Relaxed structures: LaGaSe2

Films of LaGaSe2 were cut with (001) or (110) faces. Each has the bulk's composition, and bare surfaces. Indices refer to the conventional cell of the ordered crystal (Cmcm). The in-plane lattice was held at the bulk's, and all atoms relaxed.

LaGaSe2 (Cmcm), relaxed in r2SCAN (VASP):
{"group": "Cmcm", "cell": {"a": 4.181, "b": 24.987, "c": 4.228}, "sites": [["Ga", "4c", 0, 0.4758, 0.75], ["La", "4c", 0, 0.1736, 0.75], ["Se", "4c", 0, 0.0833, 0.25], ["Se", "4c", 0, 0.2979, 0.75]]}

LaGaSe2 (Cmcm), relaxed in PBEsol (VASP):
{"group": "Cmcm", "cell": {"a": 4.129, "b": 24.791, "c": 4.18}, "sites": [["Ga", "4c", 0, 0.4745, 0.75], ["La", "4c", 0, 0.1749, 0.75], ["Se", "4c", 0, 0.0848, 0.25], ["Se", "4c", 0, 0.298, 0.75]]}

The (001) surface of LaGaSe2 (Cmcm), 8.4 Å film, relaxed in r2SCAN (VASP):
16
Lattice="12.6679 -0.0117 0 -0.6861 4.1241 0 0 0 19.2771" pbc="T T F"
Se 10.089 3.798 6.224
Se 6.981 1.161 6.287
Ga 11.85 1.971 6.403
La 4.284 0.713 7.031
La 7.709 3.401 8.061
Ga 0.335 2.175 8.604
Se 4.61 2.886 8.9
Se 2.07 0.344 8.952
Se 9.912 3.768 10.325
Se 7.372 1.226 10.377
Ga 11.646 1.937 10.673
La 4.273 0.711 11.216
La 7.698 3.4 12.246
Ga 0.131 2.141 12.874
Se 5 2.951 12.99
Se 1.892 0.315 13.053

The (001) surface of LaGaSe2 (Cmcm), 8.4 Å film, relaxed in PBEsol (VASP):
16
Lattice="12.5665 -0.0023 0 -0.6776 4.073 0 0 0 19.2771" pbc="T T F"
Se 9.882 3.737 6.231
Se 6.983 1.162 6.31
Ga 11.552 1.922 6.614
La 4.317 0.718 6.985
La 7.564 3.351 8.176
Ga 0.375 2.155 8.636
Se 2.088 0.347 8.912
Se 4.576 2.854 8.897
Se 7.313 1.217 10.38
Se 9.801 3.723 10.365
Ga 11.514 1.915 10.641
La 4.325 0.719 11.101
La 7.571 3.352 12.292
Ga 0.336 2.149 12.663
Se 2.007 0.334 13.046
Se 4.906 2.909 12.967

The (110) surface of LaGaSe2 (Cmcm), 8.2 Å film, relaxed in r2SCAN (VASP):
16
Lattice="4.2276 0 0 0 12.6679 0 0 0 20.458" pbc="T T F"
Se 3.171 2.175 6.333
Se 1.057 6.896 6.996
La 1.057 4.018 7.278
Ga 3.171 0.478 8.088
Ga 1.057 11.994 8.422
La 3.171 7.613 8.936
Se 3.171 4.503 9.345
Se 1.057 9.962 9.712
Se 3.171 1.341 10.746
Se 1.057 6.8 11.113
La 1.057 3.69 11.522
Ga 3.171 11.977 12.036
Ga 1.057 10.825 12.37
La 3.171 7.285 13.18
Se 3.171 4.407 13.462
Se 1.057 9.128 14.125

The (110) surface of LaGaSe2 (Cmcm), 8.2 Å film, relaxed in PBEsol (VASP):
16
Lattice="4.1802 0 0 0 12.5665 0 0 0 20.458" pbc="T T F"
Se 3.135 2.201 6.336
Se 1.045 6.853 7.037
La 1.045 4.012 7.318
Ga 3.135 0.528 8.101
Ga 1.045 11.875 8.423
La 3.135 7.558 8.963
Se 3.135 4.476 9.37
Se 1.045 9.855 9.742
Se 3.135 1.357 10.716
Se 1.045 6.737 11.088
La 1.045 3.655 11.495
Ga 3.135 11.905 12.035
Ga 1.045 10.684 12.357
La 3.135 7.201 13.14
Se 3.135 4.36 13.421
Se 1.045 9.012 14.122
